Computed properties of Nb4PdPt5 (Cmmm)

This crystal was built from V2Pt3 (I4/mmm) by replacing V by Nb, then replacing 16.7% of the Pt by Pd in an ordered pattern.

We optimised the atoms and lattice with plane-wave r2SCAN in VASP, keeping the symmetry. For comparison we relaxed it with PBEsol (VASP).

Computing times, on virtual CPUs of a shared Intel Xeon server
Method | k-points | One run
r2SCAN (VASP) | 8×8×8 | 3.5 min on 8 CPUs
PBEsol (VASP) | 8×8×8 | 2.3 min on 4 CPUs
One run is the wall time to compute the 10-atom cell from scratch, at fixed geometry with those k-points, plus any analysis of its bands, orbitals and charges, which differs between methods.

The density of states is a broadened average over interpolated bands, and can be 20% or more from the value at the Fermi level itself.

Orthorhombic, Cmmm (No. 65), with a = 3.975 Å, b = 20.260 Å, c = 3.976 Å
Nb 4i (0, 0.3989, 0), 4j (0, 0.1011, 1/2)
Pd 2a (0, 0, 0)
Pt 2c (0, 1/2, 1/2), 4i (0, 0.1976, 0), 4j (0, 0.3027, 1/2)

Property | r2SCAN | PBEsol
Formation energy (eV/atom) | −0.591 | −0.568
Volume per atom (Å³) | 16.01 | 15.65
Density of states within 0.4 eV of E_F (states/eV per atom) | 0.62 | 0.64

It has no band gap in r2SCAN, and the states at the Fermi level are mainly Nb d and Pt d. The machine-learned potential SevenNet-0 has no result, as it relaxes the crystal to another structure.

Its r2SCAN energy of mixing from Nb2Pt3 and Nb2Pd3 in the I4/mmm structure is +23 meV/atom.